Relaxed structures from a DFT study of interstitial O in AlAs (F-43m); neutral

They can include metastable forms, forms that only their symmetry keeps from distorting, and reference structures, such as a clean host or a free molecule. Many lattices were held, and may come from another functional.

A supercell with the defect (32 Al, 32 As and 1 O atoms), relaxed in r2SCAN:
65
Lattice="0 11.3537 0 -11.3537 0 0 0 0 11.3537" pbc="T T T"
Al -11.342 0.033 0.022
Al -2.843 2.84 0.007
Al -5.699 5.684 0.005
Al -0.024 5.697 0.018
Al -2.804 8.468 0.013
Al -8.745 2.942 0.202
As -4.266 1.412 1.41
As -7.114 4.276 1.435
As -1.451 4.276 1.438
As -9.941 7.11 1.423
As -4.277 7.099 1.423
As -1.416 9.932 1.409
As -7.109 9.972 1.401
As -10.092 1.454 1.576
Al -8.544 0.034 2.832
Al -5.702 2.828 2.829
Al -8.534 5.679 2.842
Al -5.702 8.531 2.821
Al -0.009 8.521 2.843
Al -2.839 11.349 2.83
Al -0.11 2.871 2.944
Al -2.871 5.683 2.852
As -7.097 7.076 4.227
As -4.254 9.922 4.239
As -7.107 1.419 4.263
As -1.474 1.399 4.313
As -4.275 4.235 4.258
As -9.954 4.273 4.283
As -1.426 7.091 4.259
As -9.933 9.932 4.252
Al -8.535 8.457 5.625
Al -5.677 11.335 5.648
Al -8.526 2.839 5.68
Al -2.867 2.828 5.701
Al -5.687 5.67 5.662
Al -0.018 5.681 5.701
Al -2.837 8.512 5.673
Al -11.345 11.352 5.682
As -7.065 9.822 6.993
As -9.92 1.411 7.11
As -4.262 1.383 7.097
As -1.421 4.233 7.107
As -7.118 4.277 7.097
As -9.945 7.099 7.107
As -4.243 7.065 7.077
As -1.405 9.924 7.091
Al -8.485 11.218 8.372
Al -11.343 2.832 8.54
Al -5.623 2.897 8.457
Al -8.53 5.69 8.535
Al -2.825 5.67 8.518
Al -11.34 8.532 8.535
Al -5.66 8.473 8.492
Al -2.812 11.339 8.514
As -6.799 1.101 9.63
As -1.423 1.421 9.944
As -9.975 4.304 9.95
As -4.258 4.275 9.949
As -7.101 7.107 9.936
As -1.405 7.089 9.929
As -4.174 9.838 9.899
As -9.916 9.969 9.938
O -8.069 1.609 10.756
Al -5.545 11.231 11.333
Al -8.519 8.53 11.353

A supercell with the defect (108 Al, 108 As and 1 O atoms), relaxed in r2SCAN:
217
Lattice="0 17.0306 0 -17.0306 0 0 0 0 17.0306" pbc="T T T"
Al -17.016 0.04 0.02
Al -2.841 2.847 0.011
Al -11.375 5.689 0.007
Al -5.678 5.679 0.002
Al -0.044 5.72 0.019
Al -14.201 8.524 0.009
Al -8.515 8.516 0.002
Al -2.848 8.527 0.008
Al -5.658 11.338 0.004
Al -11.351 11.354 -0.001
Al 0.002 11.362 0.002
Al -8.459 14.133 0.002
Al -2.833 14.196 0.004
Al -5.673 17.028 0
Al -14.412 2.973 0.208
As -9.946 1.417 1.403
As -4.26 1.42 1.422
As -7.1 4.255 1.415
As -1.449 4.282 1.442
As -15.626 7.114 1.434
As -9.938 7.097 1.418
As -4.272 7.108 1.424
As -12.774 9.94 1.421
As -7.101 9.939 1.42
As -1.423 9.945 1.422
As -15.605 12.785 1.413
As -9.938 12.776 1.421
As -4.255 12.775 1.419
As -12.778 15.646 1.399
As -7.094 15.608 1.418
As -1.412 15.62 1.413
As -12.794 4.31 1.461
As -15.757 1.462 1.567
Al -14.213 0.04 2.829
Al -8.52 0.004 2.831
Al -2.84 0 2.84
Al -11.379 2.839 2.827
Al -5.68 2.841 2.84
Al -8.521 5.674 2.836
Al -11.358 8.516 2.839
Al -5.688 8.522 2.844
Al -14.194 11.362 2.837
Al -8.522 11.355 2.839
Al -2.84 11.361 2.842
Al -17.027 14.201 2.835
Al -11.367 14.212 2.825
Al -5.675 14.192 2.839
Al -0.104 2.873 2.943
Al -14.21 5.712 2.875
Al -2.863 5.696 2.854
Al -0.011 8.53 2.85
As -9.941 4.248 4.246
As -12.782 1.427 4.262
As -7.099 1.417 4.254
As -1.483 1.415 4.321
As -15.633 4.281 4.287
As -4.273 4.263 4.269
As -12.775 7.112 4.276
As -7.105 7.095 4.258
As -1.43 7.107 4.268
As -15.614 9.945 4.262
As -9.936 9.932 4.256
As -4.262 9.939 4.259
As -12.773 12.782 4.25
As -7.097 12.772 4.254
As -1.416 12.779 4.255
As -15.607 15.619 4.252
As -9.939 15.616 4.251
As -4.258 15.609 4.256
Al -11.357 0.004 5.672
Al -5.676 -0.001 5.672
Al -0.002 0 5.679
Al -14.204 2.847 5.681
Al -8.519 2.838 5.672
Al -2.877 2.847 5.716
Al -11.356 5.671 5.672
Al -5.689 5.681 5.684
Al -0.014 5.696 5.701
Al -14.2 8.523 5.682
Al -8.52 8.513 5.676
Al -2.847 8.523 5.685
Al -11.355 11.356 5.666
Al -5.679 11.355 5.676
Al -0.004 11.361 5.678
Al -14.196 14.196 5.672
Al -8.516 14.193 5.666
Al -2.837 14.193 5.675
As -15.615 1.42 7.099
As -9.935 1.418 7.093
As -4.277 1.413 7.117
As -12.775 4.258 7.098
As -7.104 4.254 7.099
As -1.43 4.263 7.111
As -15.616 7.107 7.111
As -9.936 7.087 7.092
As -4.263 7.096 7.101
As -12.769 9.93 7.085
As -7.095 9.929 7.092
As -1.421 9.938 7.1
As -15.612 12.775 7.094
As -9.929 12.767 7.083
As -4.255 12.771 7.093
As -12.773 15.611 7.091
As -7.091 15.605 7.086
As -1.419 15.609 7.096
Al -2.833 0 8.517
Al -11.354 2.838 8.513
Al -5.683 2.84 8.522
Al -0.001 2.841 8.519
Al -14.194 5.679 8.518
Al -8.521 5.673 8.517
Al -2.845 5.681 8.527
Al -11.354 8.51 8.505
Al -5.679 8.514 8.517
Al -0.006 8.521 8.526
Al -14.197 11.335 8.494
Al -8.512 11.349 8.507
Al -2.838 11.355 8.517
Al -11.35 14.183 8.498
Al -5.67 14.191 8.509
Al -0.002 14.192 8.514
Al -14.193 17.027 8.512
Al -8.506 17.027 8.5
As -12.77 1.414 9.932
As -7.088 1.409 9.927
As -1.414 1.417 9.939
As -15.607 4.255 9.939
As -9.94 4.254 9.941
As -4.26 4.254 9.942
As -12.774 7.1 9.932
As -7.096 7.087 9.934
As -1.419 7.094 9.943
As -15.613 9.938 9.938
As -9.927 9.92 9.922
As -4.254 9.929 9.933
As -12.761 12.733 9.894
As -7.085 12.763 9.924
As -1.416 12.772 9.935
As -15.611 15.607 9.932
As -9.916 15.594 9.91
As -4.247 15.606 9.93
Al -8.496 2.833 11.335
Al -8.511 8.508 11.349
Al -11.347 11.334 11.336
Al -14.196 14.128 11.292
Al -8.502 14.18 11.34
Al -11.338 17.008 11.317
Al -5.662 17.027 11.346
Al -17.02 0.005 11.361
Al -14.186 2.833 11.355
Al -2.832 2.838 11.358
Al -17.028 5.674 11.359
Al -11.359 5.684 11.355
Al -5.679 5.673 11.358
Al -14.194 8.516 11.353
Al -2.838 8.513 11.358
Al -5.668 11.35 11.351
Al -0.002 11.354 11.359
Al -2.828 14.194 11.355
As -9.897 1.387 12.735
As -9.91 12.739 12.749
As -12.73 15.5 12.667
As -15.591 1.417 12.789
As -4.254 1.418 12.774
As -1.407 4.248 12.78
As -12.786 4.271 12.778
As -7.102 4.254 12.777
As -15.612 7.099 12.775
As -9.935 7.098 12.774
As -4.254 7.087 12.774
As -12.772 9.934 12.769
As -7.083 9.92 12.765
As -1.419 9.933 12.774
As -15.613 12.774 12.775
As -4.245 12.768 12.768
As -7.072 15.595 12.754
As -1.411 15.616 12.778
Al -14.159 16.894 14.047
Al -11.271 2.882 14.11
Al -2.831 0.005 14.197
Al -17.017 2.841 14.219
Al -5.674 2.838 14.192
Al -14.202 5.691 14.214
Al -8.514 5.685 14.196
Al -2.834 5.671 14.194
Al -11.353 8.52 14.192
Al -5.667 8.51 14.192
Al -0.002 8.518 14.196
Al -8.498 11.334 14.185
Al -14.192 11.353 14.189
Al -2.828 11.357 14.194
Al -11.328 14.143 14.165
Al -17.015 14.21 14.205
Al -5.659 14.184 14.189
Al -8.479 17.01 14.176
As -12.458 1.095 15.295
As -7.093 1.414 15.608
As -1.421 1.428 15.621
As -15.663 4.323 15.633
As -9.938 4.271 15.622
As -4.259 4.259 15.614
As -12.778 7.112 15.616
As -7.093 7.1 15.613
As -1.444 7.118 15.612
As -15.614 9.94 15.613
As -9.931 9.935 15.611
As -4.25 9.934 15.607
As -7.059 12.737 15.6
As -12.768 12.77 15.606
As -1.412 12.782 15.611
As -9.836 15.507 15.569
As -15.588 15.645 15.614
As -4.252 15.612 15.611
O -13.674 1.681 16.433
Al -8.515 2.833 17.025
Al -14.182 14.203 17.02
Al -11.213 16.9 17.005

A supercell with the defect (32 Al, 32 As and 1 O atoms), relaxed in HSE06 with r2SCAN's correction to the forces for the k-mesh:
65
Lattice="0 11.3524 0 -11.3524 0 0 0 0 11.3524" pbc="T T T"
Al -11.338 0.039 0.018
Al -2.837 2.844 0.004
Al -5.692 5.691 0.004
Al -0.014 5.696 0.014
Al -2.792 8.468 0.011
Al -8.728 2.956 0.209
As -4.264 1.415 1.403
As -7.108 4.296 1.446
As -1.445 4.278 1.434
As -9.936 7.113 1.42
As -4.269 7.102 1.421
As -1.41 9.936 1.408
As -7.1 9.972 1.396
As -10.085 1.459 1.568
Al -8.535 0.039 2.823
Al -2.836 0.001 2.824
Al -5.696 2.835 2.824
Al -8.529 5.693 2.848
Al -2.863 5.687 2.848
Al -5.694 8.535 2.817
Al -0.003 8.526 2.839
Al -0.102 2.875 2.939
As -7.089 7.085 4.231
As -9.924 9.936 4.247
As -4.248 9.926 4.235
As -7.102 1.423 4.257
As -1.469 1.402 4.307
As -4.268 4.238 4.254
As -9.949 4.277 4.281
As -1.42 7.094 4.256
Al -8.527 8.466 5.626
Al -5.67 11.34 5.641
Al -11.338 0.002 5.674
Al -8.519 2.844 5.675
Al -2.857 2.833 5.695
Al -5.679 5.673 5.658
Al -0.012 5.687 5.698
Al -2.831 8.515 5.668
As -7.056 9.831 6.995
As -9.917 1.415 7.103
As -4.252 1.387 7.089
As -1.416 4.238 7.104
As -7.111 4.278 7.093
As -9.938 7.103 7.104
As -4.237 7.067 7.074
As -1.398 9.926 7.086
Al -5.612 2.898 8.449
Al -8.481 11.225 8.37
Al -11.338 2.835 8.534
Al -8.521 5.692 8.529
Al -2.82 5.673 8.516
Al -11.333 8.535 8.531
Al -5.652 8.476 8.489
Al -2.805 11.341 8.507
As -6.791 1.105 9.63
As -1.42 1.424 9.938
As -9.965 4.301 9.945
As -4.255 4.277 9.947
As -7.095 7.109 9.932
As -1.396 7.088 9.926
As -4.16 9.833 9.893
As -9.911 9.972 9.936
O -7.99 1.638 10.804
Al -8.511 8.532 11.348
Al -5.533 11.227 11.322

A supercell with the defect (32 Al, 32 As and 1 O atoms), relaxed in PBEsol with r2SCAN's correction to the forces for the k-mesh:
65
Lattice="0 11.3638 0 -11.3638 0 0 0 0 11.3638" pbc="T T T"
Al -11.34 0.043 0.02
Al -2.835 2.85 0.006
Al -5.694 5.7 0.004
Al -0.009 5.704 0.015
Al -2.793 8.475 0.013
Al -8.742 2.934 0.192
As -4.261 1.42 1.411
As -7.109 4.276 1.424
As -1.445 4.289 1.437
As -9.94 7.121 1.421
As -4.276 7.114 1.426
As -1.406 9.947 1.405
As -7.109 9.99 1.399
As -10.102 1.465 1.585
Al -8.544 0.043 2.829
Al -2.831 0 2.828
Al -5.698 2.835 2.829
Al -8.533 5.682 2.833
Al -0.001 8.536 2.841
Al -5.702 8.552 2.821
Al -2.867 5.696 2.854
Al -0.112 2.886 2.955
As -7.095 7.083 4.22
As -4.25 9.94 4.241
As -7.106 1.426 4.265
As -1.475 1.402 4.322
As -4.271 4.241 4.261
As -9.955 4.285 4.285
As -1.419 7.104 4.26
As -9.933 9.948 4.251
Al -8.538 8.462 5.619
Al -11.344 0.005 5.685
Al -8.526 2.849 5.682
Al -2.87 2.832 5.712
Al -5.682 5.683 5.661
Al -0.011 5.694 5.704
Al -2.831 8.528 5.674
Al -5.676 11.352 5.653
As -7.064 9.827 6.99
As -9.921 1.419 7.116
As -4.271 1.389 7.115
As -1.415 4.238 7.11
As -7.121 4.293 7.097
As -9.951 7.114 7.112
As -4.237 7.076 7.08
As -1.4 9.941 7.095
Al -8.483 11.23 8.372
Al -11.345 2.84 8.545
Al -5.628 2.922 8.47
Al -8.53 5.707 8.537
Al -2.816 5.682 8.521
Al -5.656 8.487 8.496
Al -11.342 8.552 8.543
Al -2.807 11.357 8.521
As -6.791 1.1 9.632
As -7.099 7.12 9.943
As -1.393 7.097 9.935
As -4.164 9.845 9.905
As -9.916 9.987 9.947
As -1.417 1.428 9.952
As -9.969 4.308 9.953
As -4.25 4.291 9.96
O -8.093 1.557 10.775
Al -5.534 11.244 11.342
Al -8.517 8.544 11.359
